Relaxed structures: WSeTe

Sheets with different numbers of (0001) layers were taken from layered WSeTe, stacked as in the bulk. Indices refer to the conventional cell of the ordered crystal (R3m). Each sheet stands free in vacuum, and its atoms and in-plane lattice relaxed.

A sheet of WSeTe (R3m), 1 layer, relaxed in PBE+D3(BJ):
3
Lattice="3.3956 0 0 -1.6978 2.9407 0 0 0 16.5084" pbc="T T F"
Se 1.698 0.98 6.496
W 0 1.96 8.128
Te 1.698 0.98 10.009

A sheet of WSeTe (R3m), 2 layers, relaxed in PBE+D3(BJ):
6
Lattice="3.3944 0 0 -1.6972 2.9396 0 0 0 23.1138" pbc="T T F"
Se 1.697 0.98 6.486
W 0 1.96 8.118
Te 1.697 0.98 9.998
Se 0 1.96 13.114
W 0 0 14.742
Te 0 1.96 16.623

A sheet of WSeTe (R3m), 3 layers, relaxed in PBE+D3(BJ):
9
Lattice="3.3936 0 0 -1.6968 2.939 0 0 0 29.7192" pbc="T T F"
Se 1.697 0.98 6.478
W 0 1.959 8.109
Te 1.697 0.98 9.99
Se 0 1.959 13.104
W 0 0 14.732
Te 0 1.959 16.612
Se 0 0 19.727
W 1.697 0.98 21.356
Te 0 0 23.238

A sheet of WSeTe (R3m), 4 layers, relaxed in PBE+D3(BJ):
12
Lattice="3.3934 0 0 -1.6967 2.9388 0 0 0 36.3245" pbc="T T F"
Se 1.697 0.98 6.465
W 0 1.959 8.096
Te 1.697 0.98 9.978
Se 0 1.959 13.094
W 0 0 14.722
Te 0 1.959 16.603
Se 0 0 19.719
W 1.697 0.98 21.347
Te 0 0 23.227
Se 1.697 0.98 26.346
W 0 1.959 27.975
Te 1.697 0.98 29.856
